Trigonal Sr3Si6N2O12 from first principles

Sr3Si6N2O12 was modelled from Ba3Si6N2O12 (P-3) by replacing Ba by Sr.

How was it computed?
Structure relaxed by r2SCAN in the program VASP. Also run on that structure: the hybrid HSE06@PBE (GPAW). Relaxed separately: PBEsol (VASP) and the machine-learned potential MACE-MPA-0+D3(BJ).

Computing times, on virtual CPUs of a shared server
Method | k-points | One run
r2SCAN (VASP) | 4×4×4 | not given
PBEsol (VASP) | 4×4×4 | not given
r2SCAN+rVV10 (VASP) | 4×4×4 | not given
HSE06@PBE (GPAW) | 2×2×2 | 1.9 min on 6 CPUs
MACE-MPA-0+D3(BJ) | n/a | under 1 s on 1 CPU
One run is the wall time to compute the 23-atom cell from scratch, at fixed geometry with those k-points, plus any analysis of its bands, orbitals and charges, which differs between methods.

Where are the atoms?
Trigonal, P-3 (No. 147), with a = 7.397 Å, c = 6.222 Å
N 2d (2/3, 1/3, 0.430)
O 6g (0.3564, 0.3022, 0.157), 6g (0.0187, 0.3179, 0.402)
Si 6g (0.4043, 0.2357, 0.383)
Sr 2d (1/3, 2/3, 0.102), 1a (0, 0, 0)

What does the calculation predict?
Property | r2SCAN | HSE06@PBE | PBEsol | MACE-MPA-0+D3(BJ)
Band gap (eV) | 5.23 | 6.27 | 4.49 | n/a
Formation energy (eV/atom) | −2.938 | n/a | −2.762 | −2.891
Volume per atom (Å³) | 12.82 | n/a | 12.75 | 12.85
Bulk modulus (GPa) | n/a | n/a | n/a | 73
Harmonic-mean electron mass (m_e) | 0.493 | n/a | 0.457 | n/a
Harmonic-mean hole mass (m_e) | 2.16 | n/a | 2.04 | n/a

In r2SCAN the gap is indirect; the valence edge is mainly O p and N p.

What is known of its stability?
At 0 K, MACE-MPA-0+D3(BJ) finds no imaginary vibration in a supercell of 46 atoms.